Relaxed structures from a DFT study of C on W's site in WS2 (P63/mmc)

They can include metastable forms and reference structures, such as a clean host or a free molecule. Learned potentials proposed many of the starting structures, and made any amorphous part.

A periodic cell (CS36W17), relaxed in r2SCAN+rVV10:
54
Lattice="9.5115 0 0 4.7557 8.2372 0 0 0 12.4942" pbc="T T T"
S 9.504 3.689 1.474
S 4.717 0.9 1.575
S 7.874 0.904 1.61
S 3.258 3.691 1.551
S 6.305 3.683 1.558
S 11.105 6.431 1.554
S 7.886 6.468 1.587
S 4.789 6.519 1.659
S 1.4 1.123 1.817
C 10.233 2.555 2.656
W 6.302 1.838 3.121
W 7.885 4.546 3.073
W 4.77 4.626 3.148
W 11.13 4.572 3.055
W 9.514 7.296 3.141
W 3.218 1.859 3.191
W 12.619 7.348 3.16
W 6.376 7.368 3.26
S 9.523 3.091 4.201
S 4.793 0.9 4.71
S 7.861 0.9 4.684
S 3.177 3.695 4.703
S 6.362 3.665 4.679
S 7.984 6.329 4.703
S 11.071 6.334 4.696
S 4.757 6.457 4.734
S 1.758 0.862 4.819
S 3.171 1.825 7.818
S 6.339 1.824 7.817
S 9.508 1.825 7.817
S 4.756 4.569 7.821
S 7.926 4.565 7.824
S 11.093 4.567 7.822
S 6.341 7.313 7.817
S 9.51 7.314 7.819
S 12.677 7.317 7.816
W 1.59 0.914 9.372
W 4.761 0.915 9.378
W 7.928 0.913 9.376
W 3.175 3.659 9.378
W 6.345 3.656 9.38
W 9.516 3.657 9.382
W 4.758 6.408 9.376
W 7.931 6.406 9.378
W 11.102 6.406 9.377
S 3.167 1.822 10.935
S 6.34 1.82 10.939
S 9.509 1.818 10.933
S 4.754 4.572 10.935
S 7.924 4.57 10.937
S 11.098 4.571 10.936
S 6.337 7.319 10.933
S 9.51 7.316 10.936
S 12.68 7.318 10.937

A periodic cell (CS36W17, atomic moments summing to 1.7 μB), relaxed in r2SCAN+rVV10:
54
Lattice="9.5115 0 0 4.7557 8.2372 0 0 0 12.4942" pbc="T T T"
S 9.515 3.707 1.47
S 4.694 0.908 1.577
S 7.858 0.915 1.597
S 3.255 3.673 1.552
S 6.337 3.668 1.56
S 4.785 6.489 1.647
S 7.894 6.5 1.571
S 11.121 6.451 1.554
S 1.335 1.108 1.861
C 10.208 2.58 2.682
W 6.304 1.796 3.101
W 4.778 4.606 3.143
W 7.919 4.614 3.06
W 11.134 4.583 3.052
W 9.513 7.309 3.14
W 3.2 1.856 3.204
W 12.644 7.314 3.182
W 6.373 7.353 3.248
S 9.505 3.134 4.224
S 4.796 0.9 4.71
S 7.858 0.866 4.702
S 3.183 3.694 4.702
S 6.395 3.653 4.65
S 7.994 6.343 4.717
S 11.072 6.335 4.695
S 4.758 6.429 4.736
S 1.731 0.878 4.827
S 3.171 1.825 7.816
S 6.34 1.824 7.817
S 9.508 1.824 7.815
S 4.756 4.568 7.819
S 7.926 4.565 7.823
S 11.094 4.567 7.82
S 6.341 7.313 7.815
S 9.51 7.314 7.819
S 12.679 7.316 7.814
W 1.59 0.913 9.37
W 4.761 0.915 9.376
W 7.929 0.913 9.374
W 3.176 3.658 9.377
W 6.345 3.656 9.379
W 9.517 3.657 9.38
W 4.759 6.406 9.374
W 7.931 6.405 9.377
W 11.103 6.406 9.375
S 3.167 1.821 10.934
S 6.34 1.82 10.938
S 9.51 1.818 10.932
S 4.754 4.572 10.934
S 7.925 4.57 10.936
S 11.099 4.571 10.933
S 6.337 7.318 10.931
S 9.511 7.316 10.934
S 12.681 7.317 10.934

A periodic cell (CS36W17, charge +2), relaxed in r2SCAN+rVV10:
54
Lattice="9.5115 0 0 4.7557 8.2372 0 0 0 12.4942" pbc="T T T"
S 3.138 3.643 1.449
S 1.62 0.83 1.486
S 4.856 0.926 1.523
S 6.337 3.622 1.497
S 9.468 3.762 1.479
S 4.719 6.418 1.491
S 7.94 6.417 1.464
S 11.151 6.496 1.511
S 8.596 1.297 2.296
W 3.157 1.788 2.979
W 4.714 4.548 3.036
W 7.863 4.591 3.027
W 11.055 4.589 2.976
W 6.318 7.246 3.024
W 9.526 7.329 3.056
W 12.71 7.308 3.134
W 6.345 1.864 3.155
C 9.325 1.707 3.973
S 1.401 0.915 4.498
S 9.428 3.491 4.493
S 3.089 3.62 4.532
S 4.695 0.913 4.632
S 6.286 3.696 4.635
S 4.749 6.339 4.631
S 7.925 6.405 4.603
S 11.068 6.359 4.633
S 7.924 0.905 4.849
S 3.174 1.832 7.829
S 6.339 1.833 7.829
S 9.514 1.834 7.828
S 4.758 4.575 7.829
S 7.929 4.579 7.827
S 11.098 4.573 7.826
S 6.344 7.32 7.827
S 9.51 7.321 7.829
S 12.687 7.319 7.828
W 1.594 0.921 9.381
W 4.764 0.923 9.383
W 7.936 0.924 9.377
W 3.179 3.668 9.384
W 6.351 3.67 9.383
W 9.518 3.671 9.384
W 4.767 6.415 9.385
W 7.934 6.414 9.386
W 11.105 6.413 9.38
S 3.169 1.829 10.935
S 6.345 1.833 10.932
S 9.511 1.833 10.931
S 4.756 4.579 10.934
S 7.927 4.579 10.937
S 11.097 4.581 10.934
S 6.343 7.328 10.937
S 9.514 7.322 10.932
S 12.68 7.325 10.929

A periodic cell (CS36W17, charge +2, atomic moments summing to 1.5 μB), relaxed in r2SCAN+rVV10:
54
Lattice="9.5115 0 0 4.7557 8.2372 0 0 0 12.4942" pbc="T T T"
S 1.494 0.946 1.566
S 4.751 0.917 1.621
S 8.024 0.962 1.566
S 9.498 3.567 1.578
S 6.332 3.661 1.639
S 4.756 6.377 1.628
S 7.934 6.413 1.595
S 11.094 6.402 1.613
S 3.159 3.65 1.675
C 9.513 1.83 1.797
W 3.16 1.804 3.223
W 6.345 1.835 3.193
W 4.751 4.566 3.193
W 7.91 4.597 3.198
W 11.081 4.585 3.217
W 6.342 7.298 3.187
W 9.512 7.324 3.171
W 12.696 7.306 3.181
S 1.536 0.918 4.644
S 8.019 0.965 4.633
S 4.78 0.909 4.739
S 9.491 3.656 4.662
S 4.754 6.418 4.744
S 11.107 6.437 4.739
S 3.147 3.652 4.76
S 6.358 3.65 4.752
S 7.929 6.418 4.754
S 3.169 1.824 7.79
S 6.34 1.824 7.789
S 9.511 1.828 7.789
S 4.754 4.573 7.792
S 7.929 4.575 7.789
S 11.093 4.574 7.788
S 6.343 7.322 7.788
S 9.51 7.32 7.796
S 12.68 7.321 7.787
W 1.592 0.917 9.341
W 4.76 0.919 9.347
W 7.931 0.919 9.34
W 3.173 3.664 9.342
W 6.349 3.663 9.34
W 9.516 3.666 9.34
W 4.76 6.413 9.343
W 7.931 6.412 9.345
W 11.103 6.41 9.344
S 3.166 1.83 10.902
S 6.344 1.831 10.901
S 9.51 1.829 10.89
S 4.753 4.574 10.898
S 7.925 4.573 10.9
S 11.095 4.574 10.901
S 6.338 7.323 10.901
S 9.512 7.32 10.903
S 12.682 7.323 10.9

A periodic cell (CS36W17, charge -2), relaxed in r2SCAN+rVV10:
54
Lattice="9.5115 0 0 4.7557 8.2372 0 0 0 12.4942" pbc="T T T"
S 7.806 0.87 1.421
S 1.685 0.881 1.455
S 4.758 0.9 1.493
S 3.137 3.691 1.529
S 6.382 3.711 1.522
S 7.978 6.347 1.537
S 4.77 6.43 1.502
S 11.062 6.353 1.522
S 9.522 3.041 2.188
W 3.213 1.855 3.041
W 6.29 1.869 3.029
W 6.358 7.332 3.024
W 12.664 7.314 3.021
W 4.751 4.6 3.073
W 9.518 7.316 3.087
W 7.912 4.587 3.171
W 11.106 4.588 3.169
C 9.516 2.12 3.853
S 1.425 1.072 4.424
S 8.094 1.078 4.39
S 4.77 0.926 4.635
S 3.209 3.672 4.646
S 6.304 3.675 4.644
S 4.764 6.453 4.596
S 7.902 6.476 4.659
S 11.133 6.471 4.675
S 9.505 3.684 4.809
S 3.168 1.821 7.81
S 6.342 1.82 7.811
S 9.51 1.819 7.814
S 4.755 4.57 7.808
S 7.923 4.572 7.809
S 11.098 4.573 7.809
S 6.338 7.32 7.811
S 9.511 7.319 7.81
S 12.681 7.318 7.811
W 1.59 0.914 9.377
W 4.76 0.916 9.373
W 7.93 0.913 9.378
W 3.175 3.659 9.369
W 6.344 3.657 9.368
W 9.515 3.658 9.365
W 4.76 6.404 9.37
W 7.929 6.408 9.37
W 11.102 6.407 9.371
S 3.169 1.826 10.937
S 6.342 1.824 10.937
S 9.511 1.827 10.937
S 4.755 4.567 10.932
S 7.925 4.568 10.927
S 11.094 4.569 10.928
S 6.341 7.316 10.937
S 9.51 7.315 10.933
S 12.681 7.315 10.94

A periodic cell (CS36W17, charge -2, atomic moments summing to 1.5 μB), relaxed in r2SCAN+rVV10:
54
Lattice="9.5115 0 0 4.7557 8.2372 0 0 0 12.4942" pbc="T T T"
S 1.496 0.949 1.606
S 4.762 0.911 1.586
S 8.023 0.969 1.591
S 3.14 3.64 1.647
S 9.5 3.572 1.609
S 6.33 3.667 1.616
S 4.756 6.372 1.602
S 7.928 6.411 1.59
S 11.095 6.414 1.592
C 9.516 1.837 1.877
W 3.183 1.782 3.196
W 6.33 1.828 3.168
W 4.739 4.559 3.17
W 7.903 4.598 3.175
W 11.068 4.608 3.198
W 6.33 7.285 3.164
W 9.511 7.326 3.162
W 12.693 7.303 3.159
S 8.031 0.971 4.613
S 1.564 0.918 4.664
S 4.786 0.899 4.747
S 3.138 3.641 4.722
S 6.352 3.657 4.715
S 9.506 3.684 4.693
S 4.756 6.403 4.715
S 7.927 6.42 4.734
S 11.109 6.444 4.736
S 3.169 1.828 7.787
S 6.341 1.829 7.789
S 9.51 1.83 7.787
S 4.754 4.575 7.793
S 7.926 4.573 7.789
S 11.094 4.575 7.788
S 6.34 7.321 7.79
S 9.511 7.321 7.794
S 12.681 7.324 7.791
W 1.59 0.919 9.349
W 4.76 0.921 9.354
W 7.931 0.92 9.351
W 3.173 3.663 9.354
W 6.346 3.663 9.355
W 9.516 3.665 9.351
W 4.76 6.411 9.354
W 7.93 6.408 9.353
W 11.103 6.409 9.354
S 3.167 1.827 10.914
S 6.342 1.827 10.916
S 9.512 1.829 10.91
S 4.754 4.574 10.915
S 7.927 4.573 10.914
S 11.095 4.573 10.914
S 6.34 7.322 10.913
S 9.511 7.319 10.914
S 12.682 7.323 10.914

A periodic cell (CS36W17, charge -1, atomic moments summing to 0.8 μB), relaxed in r2SCAN+rVV10:
54
Lattice="9.5115 0 0 4.7557 8.2372 0 0 0 12.4942" pbc="T T T"
S 1.688 0.882 1.467
S 4.762 0.909 1.489
S 7.827 0.883 1.46
S 3.138 3.691 1.519
S 6.375 3.711 1.517
S 7.989 6.329 1.532
S 11.05 6.33 1.527
S 4.771 6.445 1.483
S 9.522 2.987 2.223
W 3.222 1.869 3.047
W 6.281 1.883 3.043
W 6.384 7.345 3.001
W 12.639 7.333 3.002
W 4.747 4.613 3.062
W 9.515 7.317 3.081
W 7.901 4.563 3.169
W 11.115 4.562 3.166
C 9.51 2.086 3.892
S 8.063 1.082 4.441
S 1.453 1.075 4.455
S 4.766 0.923 4.641
S 3.222 3.684 4.65
S 6.289 3.691 4.649
S 4.768 6.491 4.557
S 7.903 6.473 4.651
S 11.128 6.468 4.656
S 9.5 3.67 4.818
S 3.169 1.822 7.809
S 6.341 1.822 7.809
S 9.51 1.819 7.812
S 4.754 4.572 7.808
S 7.922 4.573 7.808
S 11.099 4.573 7.807
S 6.338 7.319 7.811
S 9.511 7.318 7.809
S 12.682 7.319 7.81
W 1.59 0.915 9.373
W 4.761 0.915 9.37
W 7.93 0.914 9.373
W 3.175 3.659 9.367
W 6.345 3.659 9.367
W 9.516 3.659 9.361
W 4.76 6.407 9.37
W 7.93 6.407 9.368
W 11.102 6.407 9.368
S 3.17 1.826 10.93
S 6.341 1.826 10.931
S 9.51 1.829 10.93
S 4.754 4.569 10.927
S 7.927 4.568 10.923
S 11.093 4.568 10.924
S 6.342 7.317 10.931
S 9.511 7.314 10.928
S 12.679 7.317 10.933

A periodic cell (CS36W17, charge -1, atomic moments summing to 2.2 μB), relaxed in r2SCAN+rVV10:
54
Lattice="9.5115 0 0 4.7557 8.2372 0 0 0 12.4942" pbc="T T T"
S 4.774 0.904 1.514
S 3.145 3.65 1.516
S 6.357 3.66 1.522
S 4.759 6.415 1.522
S 7.94 6.427 1.503
S 11.097 6.44 1.513
S 1.582 0.913 1.573
S 8.004 0.96 1.627
S 9.508 3.688 1.563
W 3.182 1.807 3.053
W 6.335 1.835 3.075
W 4.745 4.566 3.077
W 7.908 4.608 3.069
W 11.082 4.607 3.053
W 6.341 7.286 3.076
W 9.51 7.324 3.089
W 12.692 7.305 3.082
C 9.511 1.833 4.29
S 1.494 0.953 4.636
S 9.503 3.568 4.634
S 3.149 3.651 4.606
S 6.339 3.67 4.627
S 4.76 6.387 4.639
S 4.76 0.916 4.652
S 8.022 0.966 4.657
S 7.93 6.414 4.669
S 11.098 6.415 4.656
S 3.168 1.829 7.796
S 6.342 1.829 7.796
S 9.511 1.831 7.803
S 4.754 4.575 7.796
S 7.927 4.575 7.797
S 11.094 4.575 7.796
S 6.34 7.323 7.797
S 9.511 7.323 7.796
S 12.682 7.323 7.796
W 1.589 0.918 9.361
W 4.759 0.92 9.357
W 7.93 0.918 9.36
W 3.172 3.663 9.356
W 6.345 3.664 9.357
W 9.515 3.666 9.361
W 4.759 6.41 9.356
W 7.929 6.41 9.357
W 11.102 6.41 9.356
S 3.17 1.829 10.921
S 6.342 1.829 10.92
S 9.511 1.83 10.922
S 4.754 4.575 10.916
S 7.925 4.576 10.919
S 11.096 4.576 10.92
S 6.34 7.321 10.919
S 9.512 7.322 10.915
S 12.682 7.322 10.92

A periodic cell (CS36W17, charge +1, atomic moments summing to 0.9 μB), relaxed in r2SCAN+rVV10:
54
Lattice="9.5115 0 0 4.7557 8.2372 0 0 0 12.4942" pbc="T T T"
S 1.627 0.835 1.487
S 4.861 0.925 1.526
S 3.135 3.642 1.454
S 6.335 3.627 1.502
S 9.466 3.751 1.48
S 4.721 6.414 1.498
S 7.938 6.415 1.466
S 11.155 6.496 1.521
S 8.589 1.296 2.282
W 3.158 1.781 2.982
W 4.709 4.545 3.042
W 7.857 4.597 3.037
W 11.048 4.587 2.978
W 6.321 7.244 3.034
W 9.518 7.325 3.055
W 12.72 7.311 3.146
W 6.353 1.867 3.154
C 9.319 1.711 3.958
S 1.394 0.92 4.489
S 9.426 3.491 4.488
S 3.088 3.617 4.535
S 4.702 0.911 4.63
S 6.285 3.7 4.638
S 4.757 6.336 4.637
S 7.924 6.407 4.614
S 11.068 6.361 4.63
S 7.928 0.91 4.846
S 3.173 1.833 7.824
S 6.339 1.835 7.822
S 9.517 1.835 7.823
S 4.756 4.576 7.825
S 7.929 4.579 7.823
S 11.098 4.574 7.823
S 6.345 7.321 7.823
S 9.512 7.323 7.823
S 12.687 7.319 7.822
W 1.594 0.922 9.381
W 4.764 0.923 9.38
W 7.935 0.924 9.372
W 3.177 3.667 9.384
W 6.35 3.669 9.381
W 9.518 3.669 9.382
W 4.766 6.415 9.383
W 7.935 6.414 9.383
W 11.104 6.413 9.379
S 3.171 1.828 10.939
S 6.346 1.831 10.932
S 9.51 1.831 10.934
S 4.757 4.578 10.936
S 7.929 4.577 10.938
S 11.095 4.58 10.937
S 6.343 7.328 10.938
S 9.516 7.324 10.935
S 12.682 7.327 10.931

A periodic cell (CS36W17, charge +1, atomic moments summing to 0.8 μB), relaxed in r2SCAN+rVV10:
54
Lattice="9.5115 0 0 4.7557 8.2372 0 0 0 12.4942" pbc="T T T"
S 1.669 0.806 1.399
S 4.853 0.924 1.531
S 3.109 3.652 1.482
S 9.475 3.765 1.517
S 4.704 6.378 1.513
S 7.926 6.396 1.498
S 11.131 6.496 1.527
S 6.351 3.645 1.565
S 8.398 1.208 2.02
W 3.134 1.778 2.961
W 11.008 4.62 3.035
W 6.299 7.267 3.014
W 4.694 4.528 3.077
W 7.901 4.629 3.127
W 9.501 7.334 3.075
W 6.335 1.868 3.172
W 12.683 7.289 3.173
C 9.221 0.834 3.564
S 1.297 0.984 4.394
S 4.667 0.919 4.633
S 3.052 3.598 4.561
S 9.446 3.756 4.636
S 7.867 6.487 4.64
S 6.292 3.686 4.681
S 4.758 6.312 4.676
S 11.053 6.394 4.669
S 7.924 0.89 4.783
S 3.171 1.843 7.8
S 6.342 1.844 7.797
S 9.52 1.849 7.801
S 4.756 4.587 7.802
S 7.931 4.592 7.796
S 11.097 4.588 7.797
S 6.342 7.338 7.8
S 9.512 7.337 7.798
S 12.687 7.331 7.8
W 1.592 0.934 9.363
W 4.763 0.934 9.357
W 7.937 0.935 9.352
W 3.175 3.678 9.36
W 6.35 3.68 9.356
W 9.517 3.683 9.359
W 4.764 6.424 9.36
W 7.933 6.425 9.357
W 11.103 6.424 9.356
S 3.174 1.843 10.918
S 6.349 1.843 10.913
S 9.51 1.846 10.917
S 4.758 4.587 10.915
S 7.928 4.591 10.915
S 11.096 4.593 10.917
S 6.343 7.335 10.916
S 9.515 7.336 10.914
S 12.684 7.339 10.914

A periodic cell (CS36W17), relaxed in r2SCAN+rVV10:
54
Lattice="9.5115 0 0 4.7557 8.2372 0 0 0 12.4942" pbc="T T T"
S 7.867 0.791 1.417
S 6.419 3.657 1.529
S 11.1 6.383 1.544
S 4.7 0.917 1.587
S 3.174 3.639 1.593
S 9.555 3.732 1.573
S 4.834 6.365 1.567
S 7.916 6.474 1.568
S 1.175 1.153 2.042
W 6.415 1.794 3.002
W 12.711 7.264 3.043
W 4.807 4.513 3.121
W 8.019 4.598 3.103
W 11.119 4.597 3.144
W 9.541 7.312 3.122
W 3.184 1.868 3.202
W 6.376 7.27 3.219
C 9.825 0.786 3.573
S 8.251 0.983 4.407
S 6.457 3.593 4.62
S 4.875 0.918 4.651
S 3.221 3.676 4.713
S 9.552 3.719 4.669
S 4.76 6.31 4.704
S 7.996 6.391 4.713
S 11.162 6.46 4.688
S 1.622 0.873 4.805
S 3.173 1.84 7.829
S 6.346 1.839 7.833
S 9.507 1.844 7.834
S 4.76 4.584 7.832
S 7.929 4.586 7.831
S 11.095 4.588 7.828
S 6.341 7.328 7.833
S 9.514 7.333 7.832
S 12.685 7.335 7.831
W 1.588 0.931 9.387
W 4.762 0.93 9.392
W 7.932 0.93 9.398
W 3.174 3.676 9.389
W 6.349 3.675 9.393
W 9.517 3.678 9.392
W 4.761 6.42 9.391
W 7.933 6.421 9.392
W 11.104 6.421 9.39
S 3.168 1.84 10.95
S 4.755 4.584 10.95
S 6.34 1.84 10.954
S 9.515 1.843 10.953
S 7.93 4.589 10.952
S 11.099 4.587 10.95
S 6.341 7.336 10.95
S 9.514 7.333 10.951
S 12.684 7.329 10.951

A periodic cell (CS36W17), relaxed in r2SCAN+rVV10:
54
Lattice="9.5115 0 0 4.7557 8.2372 0 0 0 12.4942" pbc="T T T"
S 1.571 0.89 1.379
S 4.811 0.903 1.578
S 3.223 3.688 1.562
S 4.757 6.314 1.56
S 7.957 6.348 1.578
S 11.097 6.404 1.566
S 8.122 0.917 1.73
S 9.586 3.482 1.711
S 6.439 3.608 1.685
C 9.694 1.707 2.268
W 6.281 7.301 3.05
W 3.144 1.863 3.055
W 9.505 7.317 3.144
W 6.332 1.756 3.229
W 4.788 4.527 3.161
W 7.984 4.587 3.225
W 11.156 4.594 3.157
W 12.701 7.22 3.156
S 0.936 1.298 3.93
S 7.882 0.843 4.717
S 4.644 0.913 4.682
S 3.168 3.617 4.701
S 6.389 3.647 4.747
S 9.544 3.735 4.719
S 4.804 6.398 4.7
S 11.096 6.406 4.729
S 7.874 6.494 4.679
S 3.166 1.829 7.795
S 6.339 1.825 7.786
S 9.515 1.827 7.791
S 4.753 4.576 7.791
S 7.928 4.577 7.786
S 11.095 4.576 7.788
S 6.339 7.326 7.793
S 9.508 7.326 7.789
S 12.682 7.323 7.788
W 4.761 0.921 9.348
W 7.931 0.92 9.345
W 3.174 3.667 9.349
W 6.348 3.664 9.343
W 9.517 3.667 9.345
W 4.761 6.413 9.349
W 7.932 6.412 9.346
W 11.101 6.413 9.344
W 1.59 0.921 9.357
S 3.173 1.834 10.909
S 6.342 1.831 10.905
S 9.506 1.833 10.904
S 4.758 4.574 10.905
S 7.924 4.574 10.903
S 11.093 4.579 10.905
S 6.341 7.317 10.907
S 9.511 7.322 10.906
S 12.679 7.323 10.906

A periodic cell (CS36W17, atomic moments summing to 1.6 μB), relaxed in r2SCAN+rVV10:
54
Lattice="9.5115 0 0 4.7557 8.2372 0 0 0 12.4942" pbc="T T T"
S 7.876 0.813 1.433
S 6.407 3.651 1.534
S 9.541 3.767 1.542
S 4.715 0.896 1.552
S 3.161 3.618 1.611
S 4.831 6.356 1.56
S 11.111 6.389 1.554
S 7.917 6.473 1.574
S 1.195 1.173 2.026
W 6.38 1.773 3.023
W 4.795 4.511 3.121
W 7.985 4.591 3.085
W 9.536 7.323 3.128
W 12.735 7.266 3.052
W 3.228 1.814 3.205
W 11.107 4.609 3.161
W 6.367 7.268 3.213
C 9.846 0.809 3.559
S 8.263 1.036 4.384
S 6.442 3.6 4.619
S 4.878 0.896 4.698
S 3.207 3.658 4.71
S 9.568 3.737 4.689
S 4.761 6.311 4.71
S 7.989 6.367 4.709
S 11.168 6.468 4.681
S 1.636 0.873 4.797
S 3.172 1.839 7.83
S 6.345 1.839 7.836
S 9.507 1.844 7.835
S 4.758 4.584 7.832
S 7.928 4.584 7.832
S 11.094 4.588 7.829
S 6.34 7.328 7.833
S 9.513 7.331 7.833
S 12.683 7.335 7.833
W 1.589 0.931 9.386
W 4.763 0.93 9.391
W 7.934 0.93 9.397
W 3.175 3.677 9.387
W 6.349 3.676 9.392
W 9.518 3.679 9.393
W 4.761 6.42 9.39
W 7.933 6.42 9.39
W 11.104 6.421 9.391
S 3.167 1.84 10.945
S 4.754 4.584 10.948
S 11.099 4.586 10.95
S 6.34 7.334 10.946
S 9.512 7.331 10.948
S 6.341 1.839 10.953
S 9.515 1.842 10.951
S 7.927 4.587 10.951
S 12.684 7.329 10.951

A periodic cell (CS36W17, charge -1, atomic moments summing to 0.8 μB), relaxed in r2SCAN+rVV10:
54
Lattice="9.5115 0 0 4.7557 8.2372 0 0 0 12.4942" pbc="T T T"
S 1.561 0.931 1.467
S 3.15 3.709 1.542
S 7.933 6.415 1.538
S 4.81 0.942 1.57
S 6.369 3.635 1.62
S 9.484 3.744 1.575
S 4.689 6.36 1.556
S 11.099 6.487 1.57
S 8.182 1.056 1.885
C 9.766 0.847 2.705
W 6.322 7.309 3.035
W 3.15 1.871 3.053
W 4.733 4.551 3.128
W 7.922 4.623 3.144
W 11.063 4.623 3.101
W 9.475 7.348 3.123
W 6.322 1.826 3.231
W 12.643 7.302 3.213
S 1.149 1.181 4.228
S 4.654 0.935 4.69
S 3.111 3.665 4.655
S 6.346 3.696 4.712
S 9.483 3.751 4.672
S 4.773 6.402 4.682
S 11.029 6.406 4.697
S 7.858 6.497 4.672
S 7.8 0.826 4.843
S 3.17 1.84 7.81
S 6.341 1.841 7.8
S 9.516 1.843 7.801
S 4.756 4.586 7.807
S 7.929 4.588 7.801
S 11.098 4.586 7.802
S 6.341 7.334 7.809
S 9.513 7.332 7.805
S 12.685 7.33 7.802
W 1.59 0.932 9.369
W 4.764 0.93 9.364
W 7.934 0.93 9.356
W 3.176 3.678 9.367
W 6.35 3.676 9.364
W 9.519 3.679 9.362
W 4.762 6.421 9.366
W 7.934 6.42 9.366
W 11.106 6.421 9.363
S 3.174 1.841 10.926
S 6.347 1.838 10.921
S 9.508 1.844 10.919
S 4.759 4.584 10.925
S 7.93 4.584 10.925
S 11.095 4.587 10.927
S 6.342 7.329 10.924
S 9.516 7.331 10.923
S 12.683 7.335 10.923

A periodic cell (CS36W17, charge +2), relaxed in r2SCAN+rVV10:
54
Lattice="9.5115 0 0 4.7557 8.2372 0 0 0 12.4942" pbc="T T T"
S 1.664 0.807 1.398
S 4.856 0.923 1.529
S 3.116 3.654 1.477
S 9.477 3.777 1.516
S 4.703 6.377 1.51
S 7.922 6.393 1.501
S 11.131 6.499 1.524
S 6.356 3.641 1.571
S 8.401 1.212 2.023
W 3.137 1.778 2.954
W 11.014 4.622 3.028
W 6.284 7.27 3.017
W 4.703 4.527 3.075
W 7.908 4.638 3.139
W 9.504 7.336 3.075
W 6.332 1.869 3.181
W 12.686 7.282 3.171
C 9.224 0.832 3.565
S 1.3 0.987 4.397
S 4.664 0.917 4.636
S 3.052 3.598 4.555
S 9.436 3.748 4.626
S 7.859 6.499 4.64
S 6.287 3.679 4.689
S 4.753 6.308 4.68
S 11.054 6.391 4.67
S 7.926 0.879 4.787
S 3.171 1.842 7.802
S 6.341 1.843 7.802
S 9.519 1.851 7.804
S 4.758 4.588 7.806
S 7.934 4.592 7.8
S 11.092 4.586 7.8
S 6.342 7.335 7.802
S 9.51 7.335 7.803
S 12.688 7.332 7.803
W 1.592 0.932 9.361
W 4.762 0.935 9.357
W 7.939 0.936 9.353
W 3.176 3.679 9.357
W 6.352 3.68 9.355
W 9.517 3.684 9.361
W 4.765 6.426 9.361
W 7.933 6.425 9.357
W 11.103 6.424 9.355
S 3.171 1.842 10.913
S 6.349 1.844 10.909
S 9.511 1.846 10.914
S 4.757 4.586 10.91
S 7.927 4.591 10.914
S 11.098 4.593 10.913
S 6.344 7.338 10.913
S 9.513 7.335 10.91
S 12.683 7.337 10.909

A periodic cell (CS76W37), relaxed in r2SCAN+rVV10:
114
Lattice="-11.0967 -8.2372 0 -12.6819 5.4914 0 -6.341 0 -12.4942" pbc="T T T"
S -7.997 0.76 -11.099
S -20.541 -4.575 -11.001
S -9.51 -1.909 -10.978
S -22.185 -1.847 -10.952
S -18.992 -1.792 -10.963
S -17.391 0.914 -10.952
S -11.093 0.884 -10.99
S -23.758 -4.578 -10.942
S -14.261 -4.6 -10.911
S -17.384 -4.508 -10.933
S -12.66 -1.859 -10.949
S -25.418 -1.837 -10.886
S -15.802 -1.808 -10.945
S -23.769 0.872 -10.93
S -20.586 0.898 -10.95
S -14.229 0.922 -10.95
S -18.957 3.623 -10.948
S -15.854 3.685 -10.924
S -16.273 -7.098 -10.463
W -7.911 -1.004 -9.464
W -9.433 1.794 -9.537
W -25.351 -3.686 -9.36
W -22.133 -3.686 -9.409
W -12.66 -3.679 -9.368
W -18.929 -3.63 -9.416
W -15.813 -3.628 -9.366
W -23.763 -0.949 -9.365
W -20.593 -0.926 -9.396
W -17.399 -0.901 -9.389
W -14.221 -0.902 -9.386
W -11.053 -0.945 -9.414
W -22.176 1.797 -9.383
W -18.987 1.791 -9.383
W -15.813 1.825 -9.377
W -12.632 1.82 -9.394
W -14.261 -6.362 -9.288
W -17.406 4.511 -9.282
C -17.136 -7.451 -8.93
S -7.621 0.968 -8.106
S -20.508 -4.64 -7.911
S -10.972 0.907 -7.892
S -11.069 -4.604 -7.811
S -17.401 -4.504 -7.844
S -14.237 -4.539 -7.776
S -25.335 -1.86 -7.783
S -22.154 -1.87 -7.831
S -18.998 -1.815 -7.837
S -15.805 -1.788 -7.817
S -12.63 -1.825 -7.828
S -9.474 -1.843 -7.844
S -20.585 0.884 -7.827
S -17.396 0.9 -7.817
S -14.207 0.915 -7.823
S -19.043 3.57 -7.79
S -15.794 3.606 -7.772
S -12.616 3.642 -7.834
S -15.831 -7.363 -7.699
S -17.441 -6.399 -4.686
S -14.268 -6.403 -4.688
S -11.099 -6.402 -4.69
S -22.191 -3.658 -4.692
S -19.023 -3.656 -4.691
S -15.855 -3.656 -4.69
S -12.681 -3.656 -4.689
S -9.512 -3.657 -4.69
S -20.609 -0.911 -4.69
S -17.44 -0.913 -4.689
S -14.267 -0.912 -4.691
S -11.096 -0.91 -4.691
S -7.926 -0.908 -4.69
S -4.757 -0.916 -4.686
S -19.025 1.832 -4.687
S -15.854 1.831 -4.689
S -12.68 1.833 -4.692
S -9.508 1.834 -4.689
S -14.267 4.579 -4.689
W -12.682 -7.32 -3.127
W -20.608 -4.571 -3.128
W -17.439 -4.569 -3.127
W -14.268 -4.57 -3.129
W -11.097 -4.572 -3.128
W -7.928 -4.573 -3.127
W -22.196 -1.826 -3.133
W -19.026 -1.827 -3.127
W -15.853 -1.827 -3.128
W -12.682 -1.826 -3.13
W -9.511 -1.826 -3.129
W -6.343 -1.828 -3.128
W -17.439 0.917 -3.128
W -14.267 0.917 -3.13
W -11.096 0.919 -3.129
W -7.926 0.92 -3.125
W -4.758 0.919 -3.128
W -15.852 3.662 -3.129
W -12.681 3.664 -3.131
S -14.268 -6.402 -1.569
S -11.096 -6.402 -1.567
S -22.194 -3.653 -1.567
S -19.025 -3.655 -1.565
S -15.851 -3.657 -1.567
S -12.68 -3.656 -1.568
S -9.513 -3.656 -1.566
S -6.343 -3.659 -1.566
S -20.614 -0.913 -1.566
S -17.44 -0.913 -1.566
S -14.267 -0.912 -1.568
S -11.096 -0.912 -1.568
S -7.927 -0.912 -1.567
S -4.756 -0.913 -1.568
S -15.852 1.831 -1.569
S -12.682 1.834 -1.57
S -9.512 1.836 -1.567
S -6.34 1.836 -1.566
S -14.266 4.575 -1.57
